Relaxed structures from a DFT study of interstitial P in MoTe2 (P63/mmc)

They can include metastable forms and reference structures, such as a clean host or a free molecule. Learned potentials proposed many of the starting structures, and made any amorphous part.

A periodic cell (Mo18PTe36, charge -3), relaxed in r2SCAN+rVV10:
55
Lattice="10.6266 0 0 5.3133 9.2029 0 0 0 14.1809" pbc="T T T"
Te 1.803 1.047 1.824
Te 8.839 1.048 1.823
Te 7.071 4.088 1.842
Te 10.627 4.078 1.818
Te 5.317 7.149 1.802
Te 8.849 7.159 1.831
Te 12.393 7.16 1.821
Te 5.318 1.062 1.853
Te 3.575 4.088 1.87
Mo 10.636 2.038 3.622
Mo 8.848 5.087 3.616
Mo 12.386 5.103 3.61
Mo 7.064 8.194 3.613
Mo 10.622 8.2 3.607
Mo 14.168 8.178 3.606
Mo 3.56 2.053 3.698
Mo 7.061 2.083 3.695
Mo 5.341 5.089 3.702
Te 1.764 1.017 5.43
Te 8.864 1.021 5.406
Te 3.533 4.105 5.446
Te 10.63 4.094 5.411
Te 5.312 7.176 5.414
Te 8.858 7.16 5.387
Te 12.381 7.155 5.391
Te 5.317 1.019 5.458
Te 7.104 4.101 5.468
Te 8.837 5.103 8.707
Te 12.406 5.098 8.729
Te 10.622 8.183 8.718
Te 14.175 8.186 8.744
Te 3.557 2.048 8.783
Te 7.081 2.043 8.785
Te 10.627 2.026 8.761
Te 5.309 5.109 8.765
Te 7.076 8.181 8.768
Mo 10.6 4.114 10.473
Mo 8.877 7.121 10.48
Mo 12.381 7.149 10.477
Mo 1.772 1.023 10.568
Mo 5.317 1.004 10.566
Mo 8.873 1.008 10.56
Mo 3.552 4.1 10.564
Mo 7.092 4.115 10.557
Mo 5.303 7.166 10.552
Te 7.089 2.044 12.341
Te 8.868 5.115 12.331
Te 12.365 5.115 12.306
Te 10.623 8.141 12.321
Te 3.546 2.042 12.354
Te 10.622 2.055 12.369
Te 5.312 5.125 12.356
Te 7.1 8.154 12.353
Te 14.137 8.157 12.353
P -0.001 -0.001 14.179

A periodic cell (Mo18PTe36, charge -1), relaxed in r2SCAN+rVV10:
55
Lattice="10.6266 0 0 5.3133 9.2029 0 0 0 14.1809" pbc="T T T"
Te 1.78 1.01 1.636
Te 5.312 0.999 1.621
Te 8.846 1.009 1.639
Te 3.561 4.095 1.627
Te 7.066 4.092 1.622
Te 10.626 4.088 1.635
Te 5.311 7.131 1.625
Te 8.87 7.155 1.609
Te 12.379 7.152 1.618
Mo 3.569 2.045 3.398
Mo 7.052 2.045 3.4
Mo 10.624 2.03 3.42
Mo 5.314 5.101 3.431
Mo 8.831 5.128 3.39
Mo 12.414 5.121 3.397
Mo 7.097 8.132 3.39
Mo 14.154 8.133 3.398
Mo 10.619 8.164 3.432
Te 1.841 0.965 5.132
Te 8.795 0.973 5.138
Te 10.623 4.163 5.136
Te 5.315 1.016 5.225
Te 3.544 4.084 5.223
Te 7.09 4.082 5.224
Te 8.848 7.141 5.224
Te 12.398 7.145 5.227
Te 5.316 7.151 5.219
Te 10.665 2.065 7.478
Te 3.466 2.03 8.972
Te 7.146 2.027 8.972
Te 5.313 5.122 9.008
Te 8.906 5.077 8.975
Te 12.342 5.072 8.973
Te 10.614 8.179 9.015
Te 7.072 8.253 8.974
Te 14.178 8.255 8.97
P 10.636 2.053 9.806
Mo 5.309 1.095 10.761
Mo 3.491 4.067 10.754
Mo 7.145 4.061 10.759
Mo 8.789 7.127 10.774
Mo 12.456 7.134 10.763
Mo 5.312 7.242 10.76
Mo 1.841 0.986 10.9
Mo 8.798 0.995 10.884
Mo 10.624 4.175 10.898
Te 5.314 5.121 12.485
Te 10.623 8.184 12.486
Te 3.586 2.079 12.609
Te 7.044 2.063 12.603
Te 8.81 5.137 12.615
Te 12.445 5.141 12.606
Te 7.082 8.135 12.617
Te 14.161 8.148 12.604
Te 10.625 2.048 12.676

A periodic cell (Mo18PTe36, charge +1), relaxed in r2SCAN+rVV10:
55
Lattice="10.6266 0 0 5.3133 9.2029 0 0 0 14.1809" pbc="T T T"
Te 10.629 4.184 1.638
Te 8.933 7.115 1.633
Te 12.344 7.125 1.612
Te 5.315 0.996 1.741
Te 1.837 1.065 1.735
Te 8.793 1.085 1.745
Te 3.522 4.105 1.736
Te 7.107 4.105 1.714
Te 5.333 7.07 1.749
Mo 3.57 2.062 3.523
Mo 7.04 2.081 3.523
Mo 10.636 2.306 3.522
Mo 5.321 5.048 3.526
Mo 8.888 5.135 3.523
Mo 12.351 5.162 3.522
Mo 13.937 8.047 3.52
Mo 7.317 8.058 3.519
Mo 10.644 8.103 3.521
P 15.932 9.196 3.52
Te 5.316 0.993 5.303
Te 1.835 1.063 5.309
Te 8.798 1.084 5.301
Te 3.519 4.104 5.311
Te 7.112 4.104 5.335
Te 5.334 7.075 5.298
Te 10.63 4.183 5.405
Te 8.932 7.116 5.409
Te 12.345 7.125 5.429
Te 3.539 2.042 8.83
Te 7.083 2.042 8.832
Te 10.624 2.043 8.833
Te 5.311 5.112 8.83
Te 8.851 5.111 8.835
Te 12.398 5.112 8.834
Te 7.081 8.181 8.832
Te 10.626 8.181 8.837
Te 14.17 8.182 8.833
Mo 1.775 1.027 10.624
Mo 5.316 1.029 10.625
Mo 8.859 1.028 10.625
Mo 3.547 4.091 10.623
Mo 7.085 4.092 10.624
Mo 10.63 4.093 10.623
Mo 5.318 7.161 10.624
Mo 8.858 7.163 10.625
Mo 12.405 7.164 10.624
Te 3.539 2.043 12.418
Te 7.082 2.043 12.418
Te 10.625 2.044 12.416
Te 5.31 5.112 12.416
Te 8.851 5.109 12.412
Te 12.399 5.111 12.41
Te 7.081 8.18 12.416
Te 10.626 8.18 12.414
Te 14.171 8.181 12.416

A periodic cell (Mo18PTe36, charge -2, atomic moments summing to 0.8 μB), relaxed in r2SCAN+rVV10:
55
Lattice="10.6266 0 0 5.3133 9.2029 0 0 0 14.1809" pbc="T T T"
Te 8.841 1.045 1.823
Te 1.819 1.06 1.837
Te 5.315 1.052 1.849
Te 7.066 4.08 1.834
Te 10.625 4.081 1.817
Te 5.316 7.165 1.807
Te 8.852 7.157 1.82
Te 12.389 7.155 1.82
Te 3.567 4.081 1.854
Mo 10.641 2.038 3.62
Mo 8.842 5.096 3.609
Mo 12.39 5.099 3.61
Mo 7.082 8.203 3.609
Mo 10.617 8.188 3.611
Mo 14.163 8.183 3.603
Mo 3.567 2.057 3.698
Mo 7.061 2.071 3.683
Mo 5.328 5.095 3.672
Te 1.77 1.022 5.432
Te 8.864 1.022 5.406
Te 3.539 4.111 5.445
Te 10.624 4.094 5.405
Te 5.315 7.177 5.4
Te 8.854 7.155 5.393
Te 12.385 7.151 5.393
Te 5.322 1.01 5.455
Te 7.089 4.099 5.451
Te 8.85 5.104 8.724
Te 12.401 5.092 8.729
Te 10.618 8.192 8.72
Te 14.17 8.181 8.742
Te 7.085 2.049 8.781
Te 10.624 2.026 8.773
Te 3.553 2.05 8.781
Te 5.315 5.109 8.771
Te 7.076 8.181 8.768
Mo 10.612 4.107 10.502
Mo 8.878 7.132 10.492
Mo 12.374 7.145 10.476
Mo 1.776 1.019 10.572
Mo 5.322 1.016 10.563
Mo 8.857 1 10.564
Mo 3.548 4.104 10.564
Mo 7.098 4.107 10.566
Mo 5.299 7.165 10.554
Te 8.874 5.122 12.34
Te 12.372 5.122 12.321
Te 14.122 8.143 12.338
Te 10.625 8.151 12.324
Te 3.55 2.047 12.355
Te 7.087 2.046 12.354
Te 10.622 2.039 12.366
Te 5.314 5.122 12.358
Te 7.098 8.157 12.352
P -0.001 0 14.179

A periodic cell (Mo18PTe36, atomic moments summing to 0.9 μB), relaxed in r2SCAN+rVV10:
55
Lattice="10.6266 0 0 5.3133 9.2029 0 0 0 14.1809" pbc="T T T"
Te 10.626 4.172 1.633
Te 8.921 7.116 1.625
Te 12.337 7.12 1.623
Te 5.324 0.994 1.743
Te 1.841 1.067 1.746
Te 8.792 1.078 1.74
Te 3.522 4.115 1.734
Te 7.124 4.116 1.724
Te 5.326 7.071 1.743
Mo 3.585 2.075 3.524
Mo 7.041 2.088 3.524
Mo 10.633 2.306 3.526
Mo 5.321 5.042 3.524
Mo 12.333 5.146 3.526
Mo 8.927 5.157 3.524
Mo 13.932 8.045 3.524
Mo 7.316 8.054 3.522
Mo 10.621 8.094 3.522
P 15.928 9.194 3.523
Te 5.328 0.992 5.303
Te 1.842 1.066 5.302
Te 8.793 1.079 5.309
Te 3.523 4.112 5.315
Te 7.126 4.112 5.324
Te 5.323 7.071 5.303
Te 10.624 4.171 5.418
Te 8.922 7.118 5.42
Te 12.337 7.121 5.425
Te 3.54 2.043 8.827
Te 7.081 2.043 8.824
Te 10.624 2.043 8.829
Te 5.311 5.113 8.824
Te 8.848 5.109 8.833
Te 12.4 5.113 8.831
Te 7.08 8.18 8.83
Te 10.626 8.183 8.834
Te 14.171 8.182 8.829
Mo 1.776 1.027 10.623
Mo 5.317 1.031 10.623
Mo 8.858 1.028 10.621
Mo 3.549 4.091 10.621
Mo 7.082 4.09 10.622
Mo 10.629 4.094 10.621
Mo 5.318 7.16 10.623
Mo 8.859 7.161 10.623
Mo 12.405 7.164 10.622
Te 3.54 2.044 12.419
Te 7.084 2.043 12.421
Te 10.624 2.043 12.415
Te 5.311 5.111 12.42
Te 8.849 5.108 12.411
Te 12.4 5.111 12.411
Te 7.081 8.179 12.415
Te 10.627 8.182 12.414
Te 14.171 8.182 12.417

A periodic cell (Mo38PTe76, atomic moments summing to 0.8 μB), relaxed in r2SCAN+rVV10:
115
Lattice="-12.3977 -9.2029 0 -14.1688 6.1353 0 -7.0844 0 -14.1809" pbc="T T T"
Te -19.461 -4.993 -12.536
Te -10.7 -2.087 -12.534
Te -24.772 -2.031 -12.45
Te -17.591 4.052 -12.53
Te -17.607 -8.122 -12.424
Te -26.513 -5.104 -12.432
Te -22.994 -5.069 -12.443
Te -15.922 -5.076 -12.446
Te -28.289 -2.054 -12.442
Te -21.237 -2.007 -12.43
Te -17.683 -2.019 -12.437
Te -14.164 -2.035 -12.442
Te -26.567 1.018 -12.43
Te -23.035 1.031 -12.44
Te -19.432 1.032 -12.442
Te -15.904 1.03 -12.445
Te -12.391 1.019 -12.443
Te -8.91 1.08 -12.428
Te -21.23 4.018 -12.425
Mo -15.851 -7.107 -10.639
Mo -19.459 -6.872 -10.641
Mo -28.306 -4.114 -10.639
Mo -24.751 -4.061 -10.639
Mo -21.2 -4.062 -10.64
Mo -17.719 -4.069 -10.641
Mo -14.166 -4.07 -10.639
Mo -9.071 -1.145 -10.642
Mo -26.538 -1.03 -10.639
Mo -23.025 -0.998 -10.64
Mo -19.447 -0.994 -10.64
Mo -15.914 -1.002 -10.641
Mo -12.374 -1.043 -10.641
P -7.064 0.011 -10.642
Mo -21.23 1.99 -10.642
Mo -24.807 2.079 -10.641
Mo -17.657 2.079 -10.641
Mo -14.142 2.05 -10.64
Mo -10.662 2.103 -10.641
Mo -19.221 4.996 -10.641
Te -17.608 -8.122 -8.856
Te -21.237 -2.007 -8.851
Te -8.911 1.079 -8.856
Te -21.23 4.018 -8.859
Te -22.993 -5.07 -8.836
Te -15.923 -5.076 -8.834
Te -12.396 -5.117 -8.849
Te -28.291 -2.054 -8.836
Te -24.771 -2.031 -8.828
Te -17.682 -2.019 -8.844
Te -14.164 -2.034 -8.838
Te -23.033 1.031 -8.84
Te -19.433 1.032 -8.84
Te -15.904 1.03 -8.837
Te -12.391 1.018 -8.839
Te -17.592 4.051 -8.751
Te -14.115 4.098 -8.846
Te -19.46 -4.993 -8.746
Te -10.7 -2.087 -8.749
Te -19.481 -7.157 -5.35
Te -8.854 -1.021 -5.351
Te -21.255 2.043 -5.35
Te -15.938 -7.156 -5.349
Te -12.398 -7.158 -5.344
Te -24.795 -4.09 -5.343
Te -21.257 -4.085 -5.34
Te -17.706 -4.085 -5.342
Te -14.169 -4.088 -5.343
Te -10.63 -4.095 -5.343
Te -23.026 -1.024 -5.344
Te -19.482 -1.025 -5.347
Te -15.94 -1.021 -5.344
Te -12.402 -1.021 -5.343
Te -5.313 -1.021 -5.347
Te -17.708 2.042 -5.342
Te -14.167 2.048 -5.343
Te -10.626 2.047 -5.346
Te -15.934 5.114 -5.34
Mo -19.482 -5.114 -3.552
Mo -10.627 -2.044 -3.553
Mo -7.087 -2.048 -3.554
Mo -19.485 1.019 -3.551
Mo -8.853 1.022 -3.551
Mo -5.313 1.025 -3.551
Mo -14.17 -8.18 -3.546
Mo -23.026 -5.114 -3.543
Mo -15.94 -5.114 -3.548
Mo -12.401 -5.115 -3.543
Mo -8.856 -5.115 -3.549
Mo -24.797 -2.047 -3.545
Mo -21.254 -2.043 -3.544
Mo -17.712 -2.041 -3.545
Mo -14.172 -2.044 -3.546
Mo -15.937 1.021 -3.544
Mo -12.397 1.023 -3.547
Mo -17.711 4.09 -3.548
Mo -14.167 4.09 -3.542
Te -21.247 -4.089 -1.752
Te -17.711 -4.09 -1.75
Te -14.172 -4.088 -1.75
Te -10.623 -4.086 -1.754
Te -7.083 -4.09 -1.754
Te -12.395 -1.023 -1.751
Te -8.854 -1.023 -1.754
Te -5.319 -1.02 -1.757
Te -17.713 2.042 -1.755
Te -10.622 2.04 -1.752
Te -7.083 2.046 -1.751
Te -15.942 -7.156 -1.749
Te -12.398 -7.159 -1.746
Te -24.795 -4.089 -1.745
Te -23.027 -1.021 -1.748
Te -19.482 -1.02 -1.747
Te -15.94 -1.021 -1.745
Te -14.167 2.046 -1.745
Te -15.94 5.114 -1.748

A periodic cell (Mo38PTe76, charge -1), relaxed in r2SCAN+rVV10:
115
Lattice="-12.3977 -9.2029 0 -14.1688 6.1353 0 -7.0844 0 -14.1809" pbc="T T T"
Te -17.687 -8.192 -12.431
Te -26.568 -5.107 -12.358
Te -23.051 -5.092 -12.421
Te -19.48 -5.086 -12.431
Te -15.904 -5.098 -12.429
Te -28.297 -2.051 -12.393
Te -10.652 -2.082 -12.392
Te -24.791 -2.03 -12.36
Te -21.265 -2 -12.402
Te -17.705 -2.006 -12.396
Te -14.17 -2.048 -12.355
Te -26.56 1.013 -12.363
Te -23.035 1.023 -12.361
Te -19.484 1.018 -12.357
Te -15.943 1.022 -12.361
Te -12.428 1.008 -12.392
Te -8.87 1.004 -12.427
Te -21.254 4.051 -12.43
Te -17.685 4.062 -12.393
Mo -19.479 -7.158 -10.653
Mo -21.283 -4.054 -10.65
Mo -17.673 -4.06 -10.651
Mo -19.476 5.068 -10.65
Mo -15.898 -7.146 -10.645
Mo -28.344 -4.087 -10.577
Mo -24.79 -4.084 -10.578
Mo -14.166 -4.1 -10.576
Mo -8.862 -1.071 -10.646
Mo -26.56 -1.026 -10.562
Mo -23.02 -1.014 -10.565
Mo -19.484 -1.032 -10.576
Mo -15.942 -1.013 -10.568
Mo -12.389 -1.024 -10.577
Mo -24.803 2.037 -10.562
Mo -21.258 2.046 -10.577
Mo -17.704 2.039 -10.566
Mo -14.174 2.041 -10.571
Mo -10.662 2.056 -10.647
Te -17.653 -8.218 -8.924
Te -19.479 -5.038 -8.931
Te -8.91 0.986 -8.922
Te -23.005 -5.121 -8.81
Te -15.955 -5.123 -8.807
Te -12.405 -5.116 -8.761
Te -24.789 -2.051 -8.765
Te -21.256 -2.059 -8.784
Te -17.705 -2.06 -8.788
Te -28.35 -2.038 -8.784
Te -14.163 -2.048 -8.778
Te -10.612 -2.043 -8.784
Te -23.02 1.028 -8.764
Te -19.487 1.015 -8.776
Te -15.937 1.024 -8.76
Te -12.385 1.032 -8.789
Te -21.251 4.107 -8.807
Te -17.728 4.093 -8.787
Te -14.169 4.097 -8.779
Te -19.468 -7.131 -6.604
Te -12.42 -7.155 -5.226
Te -24.756 -4.102 -5.198
Te -14.212 -4.1 -5.199
Te -10.619 -4.054 -5.23
Te -23.005 -1.026 -5.228
Te -19.482 -1.042 -5.203
Te -15.953 -1.03 -5.234
Te -12.362 -0.994 -5.201
Te -21.248 2.104 -5.201
Te -17.719 2.082 -5.237
Te -14.139 2.057 -5.236
Te -15.966 5.144 -5.199
Te -16.046 -7.166 -5.121
Te -21.177 -4.16 -5.124
Te -17.785 -4.159 -5.124
Te -8.818 -0.905 -5.123
Te -5.343 -0.902 -5.125
Te -10.512 2.036 -5.127
P -7.083 2.058 -4.277
Mo -15.937 1.036 -3.454
Mo -14.177 -8.146 -3.389
Mo -23 -5.115 -3.355
Mo -15.964 -5.109 -3.352
Mo -12.389 -5.099 -3.438
Mo -8.858 -5.103 -3.438
Mo -24.793 -2.027 -3.436
Mo -21.265 -2.05 -3.392
Mo -17.696 -2.046 -3.395
Mo -14.167 -2.023 -3.434
Mo -10.598 -2.037 -3.394
Mo -7.079 -2.004 -3.357
Mo -19.469 1.032 -3.435
Mo -12.386 1.061 -3.398
Mo -17.731 4.097 -3.393
Mo -14.172 4.096 -3.431
Mo -19.482 -5.041 -3.171
Mo -8.905 1.006 -3.174
Mo -5.262 1.005 -3.171
Te -12.375 -7.134 -1.631
Te -24.822 -4.062 -1.628
Te -14.136 -4.058 -1.629
Te -10.625 -4.097 -1.631
Te -7.079 -4.11 -1.633
Te -23.039 -0.994 -1.63
Te -19.477 -1.003 -1.628
Te -15.921 -0.988 -1.638
Te -12.399 -1.008 -1.632
Te -17.697 2.03 -1.634
Te -14.192 2.058 -1.636
Te -15.933 5.119 -1.626
Te -15.857 -7.119 -1.498
Te -21.319 -4.017 -1.498
Te -17.646 -4.012 -1.499
Te -8.868 -1.096 -1.502
Te -5.29 -1.1 -1.5
Te -10.711 2.082 -1.499
Te -7.086 2.059 -1.361

A periodic cell (Mo38PTe76, charge +1), relaxed in r2SCAN+rVV10:
115
Lattice="-12.3977 -9.2029 0 -14.1688 6.1353 0 -7.0844 0 -14.1809" pbc="T T T"
Te -19.479 -5.002 -12.534
Te -10.718 -2.097 -12.534
Te -24.793 -2.042 -12.453
Te -17.611 4.041 -12.531
Te -17.624 -8.132 -12.423
Te -26.536 -5.116 -12.43
Te -23.014 -5.084 -12.443
Te -15.937 -5.085 -12.443
Te -28.308 -2.062 -12.443
Te -21.259 -2.019 -12.431
Te -17.702 -2.031 -12.44
Te -14.18 -2.043 -12.44
Te -26.58 1.008 -12.429
Te -23.052 1.016 -12.442
Te -19.457 1.014 -12.445
Te -15.93 1.017 -12.441
Te -12.416 1.007 -12.443
Te -8.93 1.068 -12.425
Te -21.249 4.003 -12.423
Mo -15.87 -7.122 -10.641
Mo -19.477 -6.887 -10.643
Mo -28.329 -4.121 -10.641
Mo -24.771 -4.071 -10.641
Mo -21.22 -4.072 -10.642
Mo -17.735 -4.078 -10.642
Mo -14.177 -4.081 -10.64
Mo -9.087 -1.156 -10.643
Mo -12.391 -1.053 -10.641
Mo -26.554 -1.043 -10.64
Mo -23.046 -1.015 -10.642
Mo -19.468 -1.012 -10.642
Mo -15.935 -1.019 -10.641
P -7.081 -0.001 -10.644
Mo -21.251 1.975 -10.643
Mo -14.164 2.034 -10.641
Mo -24.821 2.067 -10.641
Mo -17.685 2.066 -10.642
Mo -10.683 2.082 -10.643
Mo -19.241 4.983 -10.642
Te -17.626 -8.132 -8.86
Te -12.409 -5.128 -8.851
Te -21.258 -2.02 -8.853
Te -8.93 1.069 -8.862
Te -21.25 4.003 -8.864
Te -14.138 4.087 -8.852
Te -23.014 -5.084 -8.842
Te -15.938 -5.085 -8.839
Te -19.48 -5.003 -8.751
Te -28.309 -2.062 -8.839
Te -10.715 -2.096 -8.75
Te -24.791 -2.043 -8.829
Te -17.702 -2.031 -8.844
Te -14.179 -2.044 -8.841
Te -23.049 1.016 -8.841
Te -19.458 1.014 -8.84
Te -15.93 1.016 -8.842
Te -12.414 1.007 -8.84
Te -17.611 4.04 -8.751
Te -8.854 -1.022 -5.35
Te -19.481 -7.158 -5.349
Te -15.937 -7.156 -5.345
Te -12.398 -7.158 -5.341
Te -24.795 -4.091 -5.34
Te -21.258 -4.085 -5.341
Te -17.706 -4.085 -5.342
Te -14.167 -4.088 -5.343
Te -10.629 -4.095 -5.342
Te -23.026 -1.024 -5.343
Te -19.483 -1.023 -5.345
Te -15.94 -1.021 -5.343
Te -12.402 -1.021 -5.343
Te -5.312 -1.022 -5.347
Te -21.255 2.043 -5.349
Te -17.71 2.042 -5.341
Te -14.168 2.047 -5.343
Te -10.627 2.047 -5.346
Te -15.935 5.113 -5.339
Mo -19.481 -5.112 -3.553
Mo -10.627 -2.044 -3.554
Mo -7.086 -2.047 -3.554
Mo -19.485 1.022 -3.551
Mo -8.854 1.023 -3.553
Mo -5.313 1.024 -3.551
Mo -14.17 -8.179 -3.545
Mo -23.025 -5.113 -3.544
Mo -15.939 -5.112 -3.548
Mo -12.399 -5.112 -3.543
Mo -8.855 -5.114 -3.549
Mo -24.796 -2.045 -3.545
Mo -21.254 -2.042 -3.545
Mo -17.712 -2.042 -3.545
Mo -14.171 -2.043 -3.546
Mo -15.938 1.023 -3.545
Mo -12.398 1.023 -3.548
Mo -17.711 4.09 -3.548
Mo -14.168 4.089 -3.543
Te -15.942 -7.156 -1.751
Te -21.247 -4.09 -1.754
Te -17.711 -4.091 -1.752
Te -14.171 -4.087 -1.751
Te -10.622 -4.086 -1.755
Te -7.084 -4.09 -1.754
Te -19.482 -1.02 -1.75
Te -12.395 -1.023 -1.753
Te -8.854 -1.023 -1.758
Te -5.318 -1.021 -1.758
Te -17.713 2.042 -1.755
Te -10.623 2.04 -1.755
Te -7.083 2.045 -1.755
Te -12.397 -7.158 -1.748
Te -24.795 -4.09 -1.747
Te -23.026 -1.022 -1.748
Te -15.94 -1.021 -1.748
Te -14.167 2.045 -1.747
Te -15.94 5.113 -1.749

A periodic cell (Mo18PTe36, charge -1), relaxed in r2SCAN+rVV10:
55
Lattice="10.6266 0 0 5.3133 9.2029 0 0 0 14.1809" pbc="T T T"
Te 1.762 1.02 1.715
Te 5.308 1.018 1.72
Te 8.856 1.021 1.729
Te 3.536 4.081 1.736
Te 7.079 4.092 1.724
Te 10.616 4.082 1.723
Te 5.318 7.165 1.725
Te 8.852 7.157 1.719
Te 12.39 7.155 1.728
Mo 3.531 2.021 3.52
Mo 7.069 2.04 3.517
Mo 10.624 2.038 3.523
Mo 5.307 5.12 3.519
Mo 8.844 5.105 3.517
Mo 12.38 5.108 3.521
Mo 7.081 8.184 3.52
Mo 10.617 8.181 3.521
Mo 14.165 8.166 3.522
Te 1.768 1.019 5.33
Te 5.314 1.019 5.318
Te 8.854 1.021 5.312
Te 3.539 4.082 5.304
Te 7.081 4.089 5.312
Te 10.617 4.086 5.316
Te 5.322 7.162 5.315
Te 8.853 7.153 5.319
Te 12.39 7.155 5.316
Te 5.248 5.137 8.7
Te 12.455 5.148 8.724
Te 14.165 8.098 8.707
Te 7.004 1.999 8.845
Te 10.687 1.986 8.817
Te 3.529 2.071 8.831
Te 8.845 5.208 8.835
Te 7.02 8.143 8.836
Te 10.647 8.157 8.789
Mo 8.851 0.749 10.611
Mo 1.811 0.989 10.607
Mo 5.258 0.951 10.613
P 8.86 3.067 10.615
Mo 3.564 4.176 10.616
Mo 6.845 4.223 10.616
Mo 10.852 4.215 10.614
Mo 5.189 7.066 10.614
Mo 12.442 7.144 10.609
Mo 8.886 7.243 10.614
Te 7.004 1.995 12.382
Te 10.692 1.983 12.403
Te 3.531 2.066 12.392
Te 8.842 5.205 12.391
Te 7.025 8.14 12.384
Te 10.652 8.15 12.436
Te 5.251 5.143 12.53
Te 12.455 5.152 12.499
Te 14.159 8.1 12.513

A periodic cell (Mo18PTe36, charge +1), relaxed in HSE06:
55
Lattice="10.6266 0 0 5.3133 9.2029 0 0 0 14.1809" pbc="T T T"
Te 12.343 7.124 1.645
Te 7.106 4.103 1.739
Te 10.629 4.18 1.668
Te 8.931 7.116 1.663
Te 5.316 0.998 1.764
Te 1.832 1.063 1.757
Te 8.799 1.081 1.763
Te 3.524 4.105 1.76
Te 5.331 7.077 1.766
Mo 3.567 2.06 3.523
Mo 7.049 2.076 3.522
Mo 10.633 2.295 3.525
Mo 5.322 5.058 3.525
Mo 8.887 5.134 3.524
Mo 12.353 5.161 3.525
Mo 7.306 8.061 3.524
Mo 10.644 8.107 3.523
Mo 13.946 8.052 3.524
P 15.932 9.196 3.523
Te 5.317 0.997 5.282
Te 1.833 1.063 5.29
Te 8.798 1.08 5.284
Te 3.523 4.103 5.289
Te 7.108 4.101 5.309
Te 5.331 7.077 5.282
Te 10.629 4.181 5.381
Te 8.931 7.115 5.384
Te 12.342 7.125 5.404
Te 3.54 2.043 8.85
Te 7.083 2.043 8.851
Te 10.625 2.044 8.853
Te 5.311 5.112 8.85
Te 8.852 5.112 8.857
Te 12.399 5.113 8.856
Te 7.083 8.181 8.853
Te 10.626 8.182 8.857
Te 14.171 8.182 8.852
Mo 1.774 1.027 10.623
Mo 5.315 1.029 10.623
Mo 8.858 1.027 10.623
Mo 3.547 4.091 10.622
Mo 7.085 4.092 10.622
Mo 10.63 4.092 10.622
Mo 5.317 7.161 10.622
Mo 8.857 7.162 10.623
Mo 12.404 7.164 10.623
Te 3.54 2.044 12.395
Te 7.083 2.044 12.394
Te 10.626 2.044 12.393
Te 5.311 5.113 12.393
Te 8.852 5.111 12.388
Te 12.4 5.111 12.387
Te 7.082 8.181 12.392
Te 10.627 8.181 12.389
Te 14.171 8.181 12.392

A periodic cell (Mo18PTe36, net moment 1 μB), relaxed in HSE06:
55
Lattice="10.6266 0 0 5.3133 9.2029 0 0 0 14.1809" pbc="T T T"
Te 10.625 4.163 1.64
Te 12.317 7.149 1.647
Te 7.168 4.077 1.698
Te 8.922 7.114 1.676
Te 1.836 1.05 1.768
Te 5.321 1.02 1.773
Te 8.809 1.083 1.766
Te 3.515 4.148 1.817
Te 5.295 7.045 1.797
Mo 3.566 2.056 3.529
Mo 7.071 2.093 3.528
Mo 10.641 2.304 3.529
Mo 5.459 4.981 3.529
Mo 8.917 5.1 3.529
Mo 12.25 5.188 3.53
Mo 7.285 8.052 3.527
Mo 10.627 8.137 3.528
Mo 13.902 8.09 3.529
P 15.918 9.195 3.528
Te 3.514 4.147 5.241
Te 1.836 1.048 5.288
Te 5.322 1.019 5.284
Te 8.809 1.082 5.291
Te 5.297 7.045 5.259
Te 7.168 4.075 5.359
Te 10.624 4.163 5.418
Te 8.921 7.116 5.38
Te 12.317 7.149 5.411
Te 3.539 2.046 8.842
Te 7.084 2.042 8.846
Te 10.627 2.043 8.849
Te 5.313 5.11 8.843
Te 12.4 5.115 8.849
Te 7.082 8.179 8.844
Te 10.624 8.185 8.849
Te 14.17 8.179 8.847
Te 8.855 5.114 8.852
Mo 1.776 1.024 10.617
Mo 5.313 1.03 10.618
Mo 8.859 1.025 10.618
Mo 3.548 4.092 10.617
Mo 7.086 4.092 10.617
Mo 10.633 4.093 10.618
Mo 5.318 7.158 10.617
Mo 8.857 7.166 10.618
Mo 12.4 7.166 10.618
Te 3.539 2.046 12.392
Te 7.084 2.042 12.39
Te 10.628 2.041 12.387
Te 5.313 5.11 12.391
Te 8.854 5.113 12.384
Te 12.401 5.114 12.385
Te 7.081 8.18 12.39
Te 10.624 8.184 12.388
Te 14.171 8.179 12.389

A periodic cell (Mo18PTe36, charge -1), relaxed in HSE06:
55
Lattice="10.6266 0 0 5.3133 9.2029 0 0 0 14.1809" pbc="T T T"
Te 1.779 1.011 1.648
Te 5.311 1 1.634
Te 3.562 4.095 1.64
Te 7.067 4.092 1.635
Te 10.627 4.086 1.649
Te 5.312 7.132 1.637
Te 8.869 7.154 1.621
Te 12.381 7.151 1.631
Te 8.848 1.009 1.651
Mo 3.564 2.042 3.395
Mo 7.053 2.042 3.396
Mo 10.622 2.028 3.418
Mo 5.314 5.102 3.425
Mo 8.833 5.127 3.388
Mo 12.411 5.118 3.394
Mo 7.096 8.135 3.388
Mo 14.154 8.136 3.394
Mo 10.617 8.163 3.424
Te 1.833 0.972 5.117
Te 8.8 0.978 5.122
Te 10.623 4.153 5.119
Te 5.313 1.016 5.193
Te 3.546 4.084 5.192
Te 7.09 4.081 5.192
Te 8.847 7.142 5.193
Te 12.398 7.144 5.194
Te 5.315 7.152 5.189
Te 10.663 2.066 7.475
Te 3.459 2.024 8.999
Te 7.154 2.025 8.999
Te 5.317 5.126 9.04
Te 8.913 5.072 9.003
Te 12.336 5.066 9.001
Te 10.613 8.178 9.046
Te 7.072 8.261 9.001
Te 14.181 8.263 8.998
P 10.635 2.054 9.798
Mo 5.311 1.099 10.764
Mo 3.49 4.066 10.756
Mo 7.15 4.06 10.762
Mo 8.785 7.125 10.778
Mo 12.46 7.132 10.765
Mo 5.314 7.248 10.765
Mo 1.834 0.991 10.91
Mo 8.804 0.999 10.895
Mo 10.625 4.168 10.908
Te 5.315 5.121 12.465
Te 10.622 8.183 12.466
Te 3.588 2.081 12.597
Te 7.04 2.068 12.592
Te 8.806 5.139 12.606
Te 12.448 5.142 12.595
Te 7.081 8.132 12.611
Te 14.162 8.142 12.596
Te 10.623 2.047 12.665
